Crystal record: Ti6RuCu (I4/mmm)

This crystal was modelled from Ti6RhCu (I4/mmm) by replacing Rh by Ru.

We optimised the atoms and lattice with plane-wave r2SCAN in VASP, keeping the symmetry. For comparison we relaxed it with PBEsol (Quantum ESPRESSO) and the machine-learned potential PET-MAD-S 1.6.

Computing times, on virtual CPUs of a shared Intel Xeon server
Method | k-points | One run
r2SCAN (VASP) | 8×8×8 | not given
r2SCAN (GPAW) | 8×8×8 | 11 min on 8 CPUs
PBEsol (Quantum ESPRESSO) | 8×8×8 | not given
SCAN+rVV10 (VASP) | 8×8×8 | not given
PET-MAD-S 1.6 | n/a | under 1 s on 1 CPU
PBEsol+DMFT (w2dynamics) | 8×8×8 | not given
One run is the wall time to compute the 8-atom cell from scratch, at fixed geometry with those k-points, plus any analysis of its bands, orbitals and charges, which differs between methods. DMFT's k-points and times are for primitive cells, which can have fewer atoms, and one run covers its bands and all the iterations of its loop.

The density of states is a broadened average over interpolated bands, and can be 20% or more from the value at the Fermi level itself. The k-mesh alone can make changes of about 3% in the density of states, so its trend here is hardly resolved. A review of the runs doubts the density of states, as the average over energy may be far from the value at the Fermi level itself, and can even change the other way.

The crystal is tetragonal, I4/mmm (No. 139), with a = 4.270 Å, c = 13.801 Å. Its sites are Ti 4e (0, 0, 0.2494), 8g (0, 1/2, 0.1138); Cu 2b (0, 0, 1/2); Ru 2a (0, 0, 0).

At 0 K, PET-MAD-S 1.6 finds no imaginary vibration in a supercell of 32 atoms.

Formation energy (eV/atom): r2SCAN gives −0.225, PBEsol gives −0.214, PET-MAD-S 1.6 gives −0.227
Volume per atom (Å³): r2SCAN gives 15.72, PBEsol gives 15.22, PET-MAD-S 1.6 gives 15.78
Bulk modulus (GPa): PET-MAD-S 1.6 gives 114
Density of states at E_F (states/eV per atom): r2SCAN gives 0.96, PBEsol gives 0.98

It has no band gap in r2SCAN, and the states at the Fermi level are mainly Ti d. Dynamical mean-field theory (PBEsol+DMFT in w2dynamics; U = 4.7 eV and J = 0.62 eV on Ru d; U = 3.7 eV and J = 0.57 eV on Ti d) describes the paramagnet at 600 K. Such results depend on U and J. The paramagnet is a Fermi liquid. It has a mass enhancement of 1.2 and no large unscreened d moment.